Relaxed structures: Sn3Ge4Si3

Biaxial strain was applied to Sn3Ge4Si3 in the (11-20) plane. Positive strain is tensile. Indices refer to the conventional cell of the ordered crystal (R3m). The atoms and the rest of the lattice relaxed, so that the only stress is the imposed one.

Sn3Ge4Si3 (started in Cm), relaxed in revTPSS (VASP):
{"group": "R3m", "cell": {"a": 4.157, "c": 51.186}, "sites": [["Ge", "3a", 0, 0, 0.1535], ["Ge", "3a", 0, 0, 0.7491], ["Ge", "3a", 0, 0, 0.9504], ["Ge", "3a", 0, 0, 0.9983], ["Si", "3a", 0, 0, 0.2005], ["Si", "3a", 0, 0, 0.4019], ["Si", "3a", 0, 0, 0.5466], ["Sn", "3a", 0, 0, 0.3509], ["Sn", "3a", 0, 0, 0.5977], ["Sn", "3a", 0, 0, 0.8011]]}

Sn3Ge4Si3 (Cm), relaxed in vdW-DF-C09 (SIESTA):
{"group": "Cm", "cell": {"a": 7.237, "b": 4.178, "c": 17.291, "beta": 98.03}, "sites": [["Ge", "2a", 0.0014, 0, 0.0052], ["Ge", "2a", 0.0501, 0, 0.1489], ["Ge", "2a", 0.2507, 0, 0.7527], ["Ge", "2a", 0.3465, 0.5, 0.5397], ["Si", "2a", 0.098, 0.5, 0.7943], ["Si", "2a", 0.2995, 0.5, 0.3983], ["Si", "2a", 0.4534, 0, 0.36], ["Sn", "2a", 0.1488, 0.5, 0.9473], ["Sn", "2a", 0.1989, 0, 0.5968], ["Sn", "2a", 0.4027, 0, 0.2068]]}

Sn3Ge4Si3 (Cm), +1% biaxial strain in the (11-20) plane, relaxed in r2SCAN (VASP):
{"group": "Cm", "cell": {"a": 7.264, "b": 4.129, "c": 17.341, "beta": 98.05}, "sites": [["Ge", "2a", 0.0004, 0, 0.0055], ["Ge", "2a", 0.0504, 0, 0.1483], ["Ge", "2a", 0.2513, 0, 0.7527], ["Ge", "2a", 0.3475, 0.5, 0.5397], ["Si", "2a", 0.0981, 0.5, 0.7951], ["Si", "2a", 0.2999, 0.5, 0.3993], ["Si", "2a", 0.4536, 0, 0.3589], ["Sn", "2a", 0.1499, 0.5, 0.9478], ["Sn", "2a", 0.1982, 0, 0.5969], ["Sn", "2a", 0.4008, 0, 0.2059]]}

Sn3Ge4Si3 (Cm), +1% biaxial strain in the (11-20) plane, relaxed in PBEsol (VASP):
{"group": "Cm", "cell": {"a": 7.247, "b": 4.117, "c": 17.307, "beta": 98.01}, "sites": [["Ge", "2a", 0.0005, 0, 0.0056], ["Ge", "2a", 0.0507, 0, 0.1484], ["Ge", "2a", 0.2512, 0, 0.7526], ["Ge", "2a", 0.3473, 0.5, 0.5394], ["Si", "2a", 0.0975, 0.5, 0.7945], ["Si", "2a", 0.2995, 0.5, 0.3988], ["Si", "2a", 0.454, 0, 0.3597], ["Sn", "2a", 0.1498, 0.5, 0.9471], ["Sn", "2a", 0.198, 0, 0.5969], ["Sn", "2a", 0.4015, 0, 0.207]]}

Sn3Ge4Si3 (Cm), +1% biaxial strain in the (11-20) plane, relaxed in revTPSS (VASP):
{"group": "Cm", "cell": {"a": 7.272, "b": 4.133, "c": 17.402, "beta": 98.01}, "sites": [["Ge", "2a", 0.0009, 0, 0.0055], ["Ge", "2a", 0.0504, 0, 0.1485], ["Ge", "2a", 0.2512, 0, 0.7524], ["Ge", "2a", 0.3472, 0.5, 0.5393], ["Si", "2a", 0.0977, 0.5, 0.7946], ["Si", "2a", 0.2995, 0.5, 0.3988], ["Si", "2a", 0.4538, 0, 0.3598], ["Sn", "2a", 0.1499, 0.5, 0.9472], ["Sn", "2a", 0.1979, 0, 0.5969], ["Sn", "2a", 0.4014, 0, 0.2069]]}

Sn3Ge4Si3 (Cm), +1% biaxial strain in the (11-20) plane, relaxed in vdW-DF-C09 (SIESTA):
{"group": "Cm", "cell": {"a": 7.31, "b": 4.153, "c": 17.462, "beta": 98.04}, "sites": [["Ge", "2a", 0.0004, 0, 0.0054], ["Ge", "2a", 0.0511, 0, 0.1487], ["Ge", "2a", 0.2511, 0, 0.7524], ["Ge", "2a", 0.3473, 0.5, 0.5395], ["Si", "2a", 0.0975, 0.5, 0.7946], ["Si", "2a", 0.2994, 0.5, 0.3986], ["Si", "2a", 0.4539, 0, 0.3597], ["Sn", "2a", 0.1495, 0.5, 0.9472], ["Sn", "2a", 0.1979, 0, 0.5969], ["Sn", "2a", 0.4021, 0, 0.2069]]}

Sn3Ge4Si3 (Cm), +2% biaxial strain in the (11-20) plane, relaxed in r2SCAN (VASP):
{"group": "Cm", "cell": {"a": 7.336, "b": 4.109, "c": 17.513, "beta": 98.05}, "sites": [["Ge", "2a", 0.0511, 0, 0.1481], ["Ge", "2a", 0.2516, 0, 0.7525], ["Ge", "2a", 0.3485, 0.5, 0.5396], ["Ge", "2a", 0.4994, 0.5, 0.0057], ["Si", "2a", 0.098, 0.5, 0.7954], ["Si", "2a", 0.2998, 0.5, 0.3996], ["Si", "2a", 0.4534, 0, 0.3584], ["Sn", "2a", 0.1505, 0.5, 0.9479], ["Sn", "2a", 0.1978, 0, 0.597], ["Sn", "2a", 0.4, 0, 0.2058]]}

Sn3Ge4Si3 (Cm), +2% biaxial strain in the (11-20) plane, relaxed in PBEsol (VASP):
{"group": "Cm", "cell": {"a": 7.319, "b": 4.087, "c": 17.479, "beta": 98.01}, "sites": [["Ge", "2a", 0.0516, 0, 0.1482], ["Ge", "2a", 0.2516, 0, 0.7524], ["Ge", "2a", 0.3484, 0.5, 0.5389], ["Ge", "2a", 0.4995, 0.5, 0.006], ["Si", "2a", 0.0968, 0.5, 0.7947], ["Si", "2a", 0.2993, 0.5, 0.399], ["Si", "2a", 0.4546, 0, 0.3596], ["Sn", "2a", 0.1509, 0.5, 0.9467], ["Sn", "2a", 0.1969, 0, 0.5971], ["Sn", "2a", 0.4003, 0, 0.2074]]}

Sn3Ge4Si3 (Cm), +2% biaxial strain in the (11-20) plane, relaxed in revTPSS (VASP):
{"group": "Cm", "cell": {"a": 7.344, "b": 4.099, "c": 17.574, "beta": 98.01}, "sites": [["Ge", "2a", 0.0516, 0, 0.1483], ["Ge", "2a", 0.2517, 0, 0.7522], ["Ge", "2a", 0.3481, 0.5, 0.5389], ["Ge", "2a", 0.4995, 0.5, 0.0059], ["Si", "2a", 0.097, 0.5, 0.7947], ["Si", "2a", 0.2995, 0.5, 0.399], ["Si", "2a", 0.4547, 0, 0.3599], ["Sn", "2a", 0.1509, 0.5, 0.9466], ["Sn", "2a", 0.1967, 0, 0.597], ["Sn", "2a", 0.4003, 0, 0.2076]]}

Sn3Ge4Si3 (Cm), +2% biaxial strain in the (11-20) plane, relaxed in vdW-DF-C09 (SIESTA):
{"group": "Cm", "cell": {"a": 7.382, "b": 4.12, "c": 17.635, "beta": 98.04}, "sites": [["Ge", "2a", 0.0001, 0, 0.0058], ["Ge", "2a", 0.0518, 0, 0.1483], ["Ge", "2a", 0.2519, 0, 0.7522], ["Ge", "2a", 0.3475, 0.5, 0.5391], ["Si", "2a", 0.0972, 0.5, 0.7948], ["Si", "2a", 0.2991, 0.5, 0.3988], ["Si", "2a", 0.4546, 0, 0.3596], ["Sn", "2a", 0.1516, 0.5, 0.9467], ["Sn", "2a", 0.196, 0, 0.5971], ["Sn", "2a", 0.4003, 0, 0.2075]]}

Sn3Ge4Si3 (Cm), +3% biaxial strain in the (11-20) plane, relaxed in r2SCAN (VASP):
{"group": "Cm", "cell": {"a": 7.408, "b": 4.085, "c": 17.685, "beta": 98.05}, "sites": [["Ge", "2a", 0.0521, 0, 0.1479], ["Ge", "2a", 0.2521, 0, 0.7524], ["Ge", "2a", 0.3492, 0.5, 0.5393], ["Ge", "2a", 0.4981, 0.5, 0.0059], ["Si", "2a", 0.0979, 0.5, 0.7956], ["Si", "2a", 0.2997, 0.5, 0.3999], ["Si", "2a", 0.4535, 0, 0.3583], ["Sn", "2a", 0.1512, 0.5, 0.9476], ["Sn", "2a", 0.1971, 0, 0.597], ["Sn", "2a", 0.399, 0, 0.2061]]}

Sn3Ge4Si3 (Cm), +3% biaxial strain in the (11-20) plane, relaxed in PBEsol (VASP):
{"group": "Cm", "cell": {"a": 7.391, "b": 4.059, "c": 17.65, "beta": 98.01}, "sites": [["Ge", "2a", 0.0535, 0, 0.148], ["Ge", "2a", 0.2522, 0, 0.7525], ["Ge", "2a", 0.3496, 0.5, 0.5385], ["Ge", "2a", 0.4975, 0.5, 0.0062], ["Si", "2a", 0.0969, 0.5, 0.7952], ["Si", "2a", 0.2988, 0.5, 0.3989], ["Si", "2a", 0.4544, 0, 0.3592], ["Sn", "2a", 0.1515, 0.5, 0.9469], ["Sn", "2a", 0.1959, 0, 0.5974], ["Sn", "2a", 0.3996, 0, 0.2073]]}

Sn3Ge4Si3 (Cm), +3% biaxial strain in the (11-20) plane, relaxed in revTPSS (VASP):
{"group": "Cm", "cell": {"a": 7.416, "b": 4.071, "c": 17.747, "beta": 98.01}, "sites": [["Ge", "2a", 0.054, 0, 0.1481], ["Ge", "2a", 0.2521, 0, 0.7522], ["Ge", "2a", 0.3493, 0.5, 0.5384], ["Ge", "2a", 0.4972, 0.5, 0.0062], ["Si", "2a", 0.0969, 0.5, 0.7951], ["Si", "2a", 0.2991, 0.5, 0.3989], ["Si", "2a", 0.4545, 0, 0.3595], ["Sn", "2a", 0.1513, 0.5, 0.9467], ["Sn", "2a", 0.1957, 0, 0.5973], ["Sn", "2a", 0.3999, 0, 0.2076]]}

Sn3Ge4Si3 (Cm), +3% biaxial strain in the (11-20) plane, relaxed in vdW-DF-C09 (SIESTA):
{"group": "Cm", "cell": {"a": 7.455, "b": 4.093, "c": 17.808, "beta": 98.04}, "sites": [["Ge", "2a", 0.0537, 0, 0.1482], ["Ge", "2a", 0.2522, 0, 0.7523], ["Ge", "2a", 0.3493, 0.5, 0.5386], ["Ge", "2a", 0.4976, 0.5, 0.0061], ["Si", "2a", 0.0969, 0.5, 0.7952], ["Si", "2a", 0.2987, 0.5, 0.3988], ["Si", "2a", 0.4545, 0, 0.3592], ["Sn", "2a", 0.1515, 0.5, 0.9469], ["Sn", "2a", 0.1957, 0, 0.5973], ["Sn", "2a", 0.3999, 0, 0.2074]]}

Sn3Ge4Si3 (Cm), +3% biaxial strain in the (11-20) plane, other dimensions held, relaxed in r2SCAN (VASP):
{"group": "Cm", "cell": {"a": 7.408, "b": 4.151, "c": 17.685, "beta": 98.05}, "sites": [["Ge", "2a", 0.051, 0, 0.1482], ["Ge", "2a", 0.2515, 0, 0.7524], ["Ge", "2a", 0.3479, 0.5, 0.5395], ["Ge", "2a", 0.4999, 0.5, 0.0057], ["Si", "2a", 0.0983, 0.5, 0.7956], ["Si", "2a", 0.3, 0.5, 0.3998], ["Si", "2a", 0.4531, 0, 0.3584], ["Sn", "2a", 0.1506, 0.5, 0.9482], ["Sn", "2a", 0.1974, 0, 0.5966], ["Sn", "2a", 0.4003, 0, 0.2057]]}

Sn3Ge4Si3 (Cm), +3% biaxial strain in the (11-20) plane, other dimensions held, relaxed in PBEsol (VASP):
{"group": "Cm", "cell": {"a": 7.391, "b": 4.143, "c": 17.65, "beta": 98.01}, "sites": [["Ge", "2a", 0.0513, 0, 0.1482], ["Ge", "2a", 0.2516, 0, 0.7524], ["Ge", "2a", 0.3483, 0.5, 0.5391], ["Ge", "2a", 0.4997, 0.5, 0.0059], ["Si", "2a", 0.0974, 0.5, 0.795], ["Si", "2a", 0.2995, 0.5, 0.3992], ["Si", "2a", 0.4541, 0, 0.3594], ["Sn", "2a", 0.1507, 0.5, 0.9472], ["Sn", "2a", 0.1972, 0, 0.5967], ["Sn", "2a", 0.4003, 0, 0.207]]}

Sn3Ge4Si3 (Cm), +3% biaxial strain in the (11-20) plane, other dimensions held, relaxed in revTPSS (VASP):
{"group": "Cm", "cell": {"a": 7.416, "b": 4.157, "c": 17.747, "beta": 98.01}, "sites": [["Ge", "2a", 0.0514, 0, 0.1484], ["Ge", "2a", 0.2515, 0, 0.7521], ["Ge", "2a", 0.3478, 0.5, 0.539], ["Ge", "2a", 0.5, 0.5, 0.0059], ["Si", "2a", 0.0975, 0.5, 0.7949], ["Si", "2a", 0.2995, 0.5, 0.399], ["Si", "2a", 0.4541, 0, 0.3597], ["Sn", "2a", 0.1508, 0.5, 0.9471], ["Sn", "2a", 0.1969, 0, 0.5965], ["Sn", "2a", 0.4006, 0, 0.2073]]}

Sn3Ge4Si3 (Cm), +3% biaxial strain in the (11-20) plane, other dimensions held, relaxed in vdW-DF-C09 (SIESTA):
{"group": "Cm", "cell": {"a": 7.455, "b": 4.178, "c": 17.808, "beta": 98.04}, "sites": [["Ge", "2a", 0.0001, 0, 0.0057], ["Ge", "2a", 0.0516, 0, 0.1485], ["Ge", "2a", 0.2514, 0, 0.7521], ["Ge", "2a", 0.3479, 0.5, 0.5392], ["Si", "2a", 0.0973, 0.5, 0.795], ["Si", "2a", 0.2992, 0.5, 0.399], ["Si", "2a", 0.454, 0, 0.3595], ["Sn", "2a", 0.1509, 0.5, 0.9472], ["Sn", "2a", 0.1969, 0, 0.5967], ["Sn", "2a", 0.4008, 0, 0.2071]]}
